Relaxed structures: AgInSn2

In AgInSn2, every In atom was replaced by Cu, Pd or Sb. Each began in the structure of AgInSn2, and the atoms and the lattice relaxed within its symmetry.

AgInSn2 (P4/mmm), relaxed in BLYP (VASP):
{"group": "P4/mmm", "cell": {"a": 3.381, "c": 9.799}, "sites": [["Ag", "1a", 0, 0, 0], ["In", "1b", 0, 0, 0.5], ["Sn", "2h", 0.5, 0.5, 0.2112]]}

AgInSn2 (P4/mmm), relaxed in HSE06 (our DFT code):
{"group": "P4/mmm", "cell": {"a": 3.325, "c": 8.933}, "sites": [["Ag", "1a", 0, 0, 0], ["In", "1b", 0, 0, 0.5], ["Sn", "2h", 0.5, 0.5, 0.219]]}

AgInSn2 (P4/mmm), relaxed in LDA (SIESTA):
{"group": "P4/mmm", "cell": {"a": 3.263, "c": 8.66}, "sites": [["Ag", "1a", 0, 0, 0], ["In", "1b", 0, 0, 0.5], ["Sn", "2h", 0.5, 0.5, 0.2198]]}

AgCuSn2 (P4/mmm), unstable to distortion according to a learned potential, relaxed in PBEsol (our DFT code):
{"group": "P4/mmm", "cell": {"a": 3.122, "c": 7.995}, "sites": [["Ag", "1a", 0, 0, 0], ["Cu", "1b", 0, 0, 0.5], ["Sn", "2h", 0.5, 0.5, 0.2717]]}

AgCuSn2 (P4/mmm), unstable to distortion according to a learned potential, relaxed in BLYP (VASP):
{"group": "P4/mmm", "cell": {"a": 3.299, "c": 8.34}, "sites": [["Ag", "1a", 0, 0, 0], ["Cu", "1b", 0, 0, 0.5], ["Sn", "2h", 0.5, 0.5, 0.2743]]}

AgCuSn2 (P4/mmm), unstable to distortion according to a learned potential, relaxed in r2SCAN+SOC (our DFT code):
{"group": "P4/mmm", "cell": {"a": 3.135, "c": 8.17}, "sites": [["Ag", "1a", 0, 0, 0], ["Cu", "1b", 0, 0, 0.5], ["Sn", "2h", 0.5, 0.5, 0.2754]]}

AgCuSn2 (P4/mmm), unstable to distortion according to a learned potential, relaxed in HSE06 (our DFT code):
{"group": "P4/mmm", "cell": {"a": 3.109, "c": 8.43}, "sites": [["Ag", "1a", 0, 0, 0], ["Cu", "1b", 0, 0, 0.5], ["Sn", "2h", 0.5, 0.5, 0.2721]]}

AgCuSn2 (P4/mmm), unstable to distortion according to a learned potential, relaxed in LDA (SIESTA):
{"group": "P4/mmm", "cell": {"a": 3.101, "c": 7.885}, "sites": [["Ag", "1a", 0, 0, 0], ["Cu", "1b", 0, 0, 0.5], ["Sn", "2h", 0.5, 0.5, 0.2705]]}

AgPdSn2 (P4/mmm), unstable to distortion according to a learned potential, relaxed in PBEsol (our DFT code):
{"group": "P4/mmm", "cell": {"a": 3.22, "c": 7.635}, "sites": [["Ag", "1a", 0, 0, 0], ["Pd", "1b", 0, 0, 0.5], ["Sn", "2h", 0.5, 0.5, 0.2715]]}

AgPdSn2 (P4/mmm), unstable to distortion according to a learned potential, relaxed in BLYP (VASP):
{"group": "P4/mmm", "cell": {"a": 3.395, "c": 8.05}, "sites": [["Ag", "1a", 0, 0, 0], ["Pd", "1b", 0, 0, 0.5], ["Sn", "2h", 0.5, 0.5, 0.2807]]}

AgPdSn2 (P4/mmm), unstable to distortion according to a learned potential, relaxed in r2SCAN+SOC (our DFT code):
{"group": "P4/mmm", "cell": {"a": 3.232, "c": 7.837}, "sites": [["Ag", "1a", 0, 0, 0], ["Pd", "1b", 0, 0, 0.5], ["Sn", "2h", 0.5, 0.5, 0.2767]]}

AgPdSn2 (P4/mmm), unstable to distortion according to a learned potential, relaxed in HSE06 (our DFT code):
{"group": "P4/mmm", "cell": {"a": 3.167, "c": 8.148}, "sites": [["Ag", "1a", 0, 0, 0], ["Pd", "1b", 0, 0, 0.5], ["Sn", "2h", 0.5, 0.5, 0.2773]]}

AgPdSn2 (P4/mmm), unstable to distortion according to a learned potential, relaxed in LDA (SIESTA) (doubtful: it relaxed to a cell whose proportions differ from the given one's by over 8%):
{"group": "P4/mmm", "cell": {"a": 3.255, "c": 7.308}, "sites": [["Ag", "1a", 0, 0, 0], ["Pd", "1b", 0, 0, 0.5], ["Sn", "2h", 0.5, 0.5, 0.2677]]}

AgSbSn2 (P4/mmm), unstable to distortion according to a learned potential, relaxed in PBEsol (our DFT code):
{"group": "P4/mmm", "cell": {"a": 3.284, "c": 8.789}, "sites": [["Ag", "1a", 0, 0, 0], ["Sb", "1b", 0, 0, 0.5], ["Sn", "2h", 0.5, 0.5, 0.2192]]}

AgSbSn2 (P4/mmm), unstable to distortion according to a learned potential, relaxed in BLYP (VASP):
{"group": "P4/mmm", "cell": {"a": 3.456, "c": 9.271}, "sites": [["Ag", "1a", 0, 0, 0], ["Sb", "1b", 0, 0, 0.5], ["Sn", "2h", 0.5, 0.5, 0.2181]]}

AgSbSn2 (P4/mmm), unstable to distortion according to a learned potential, relaxed in r2SCAN+SOC (our DFT code):
{"group": "P4/mmm", "cell": {"a": 3.291, "c": 9.048}, "sites": [["Ag", "1a", 0, 0, 0], ["Sb", "1b", 0, 0, 0.5], ["Sn", "2h", 0.5, 0.5, 0.2202]]}

AgSbSn2 (P4/mmm), unstable to distortion according to a learned potential, relaxed in HSE06 (our DFT code):
{"group": "P4/mmm", "cell": {"a": 3.279, "c": 9.204}, "sites": [["Ag", "1a", 0, 0, 0], ["Sb", "1b", 0, 0, 0.5], ["Sn", "2h", 0.5, 0.5, 0.2189]]}

AgSbSn2 (P4/mmm), unstable to distortion according to a learned potential, relaxed in LDA (SIESTA):
{"group": "P4/mmm", "cell": {"a": 3.271, "c": 8.741}, "sites": [["Ag", "1a", 0, 0, 0], ["Sb", "1b", 0, 0, 0.5], ["Sn", "2h", 0.5, 0.5, 0.2171]]}

AgPdSn2 (P4/mmm), held on the lattice of AgInSn2, relaxed in r2SCAN (our DFT code):
{"group": "P4/mmm", "cell": {"a": 3.303, "c": 8.925}, "sites": [["Ag", "1a", 0, 0, 0], ["Pd", "1b", 0, 0, 0.5], ["Sn", "2h", 0.5, 0.5, 0.301]]}

AgPdSn2 (P4/mmm), held on the lattice of AgInSn2, relaxed in PBEsol (our DFT code):
{"group": "P4/mmm", "cell": {"a": 3.287, "c": 8.726}, "sites": [["Ag", "1a", 0, 0, 0], ["Pd", "1b", 0, 0, 0.5], ["Sn", "2h", 0.5, 0.5, 0.2944]]}

AgPdSn2 (P4/mmm), held on the lattice of AgInSn2, relaxed in BLYP (VASP):
{"group": "P4/mmm", "cell": {"a": 3.382, "c": 9.807}, "sites": [["Ag", "1a", 0, 0, 0], ["Pd", "1b", 0, 0, 0.5], ["Sn", "2h", 0.5, 0.5, 0.3164]]}

AgPdSn2 (P4/mmm), held on the lattice of AgInSn2, relaxed in r2SCAN+SOC (our DFT code):
{"group": "P4/mmm", "cell": {"a": 3.309, "c": 8.883}, "sites": [["Ag", "1a", 0, 0, 0], ["Pd", "1b", 0, 0, 0.5], ["Sn", "2h", 0.5, 0.5, 0.3005]]}

AgPdSn2 (P4/mmm), held on the lattice of AgInSn2, relaxed in HSE06 (our DFT code):
{"group": "P4/mmm", "cell": {"a": 3.324, "c": 8.937}, "sites": [["Ag", "1a", 0, 0, 0], ["Pd", "1b", 0, 0, 0.5], ["Sn", "2h", 0.5, 0.5, 0.3025]]}

AgPdSn2 (P4/mmm), held on the lattice of AgInSn2, relaxed in LDA (SIESTA):
{"group": "P4/mmm", "cell": {"a": 3.263, "c": 8.66}, "sites": [["Ag", "1a", 0, 0, 0], ["Pd", "1b", 0, 0, 0.5], ["Sn", "2h", 0.5, 0.5, 0.2912]]}
